Relaxed structures: CeMnNi4

In CeMnNi4, one Ce atom in 4 was replaced by K, Ba or Sm. All runs used one cell of 24 atoms, in which the atoms and the lattice relaxed.

K substituting for Ce in CeMnNi4 (F-43m), 1 in 4, spin-polarized, relaxed in PBEsol:
{"group": "P-43m", "cell": {"a": 6.866}, "sites": [["Ce", "3c", 0, 0.5, 0.5], ["K", "1a", 0, 0, 0], ["Mn", "4e", 0.2468, 0.2468, 0.7532], ["Ni", "4e", 0.3771, 0.3771, 0.3771], ["Ni", "12i", 0.1276, 0.1276, 0.3823]]}

Ba substituting for Ce in CeMnNi4 (F-43m), 1 in 4, spin-polarized, relaxed in PBEsol:
{"group": "P-43m", "cell": {"a": 6.901}, "sites": [["Ba", "1a", 0, 0, 0], ["Ce", "3c", 0, 0.5, 0.5], ["Mn", "4e", 0.2559, 0.2559, 0.7441], ["Ni", "4e", 0.3772, 0.3772, 0.3772], ["Ni", "12i", 0.129, 0.129, 0.385]]}

Sm substituting for Ce in CeMnNi4 (F-43m), 1 in 4, spin-polarized, relaxed in PBEsol:
{"group": "P-43m", "cell": {"a": 6.85}, "sites": [["Ce", "3c", 0, 0.5, 0.5], ["Mn", "4e", 0.2491, 0.2491, 0.7509], ["Ni", "4e", 0.3764, 0.3764, 0.3764], ["Ni", "12i", 0.1251, 0.1251, 0.3782], ["Sm", "1a", 0, 0, 0]]}
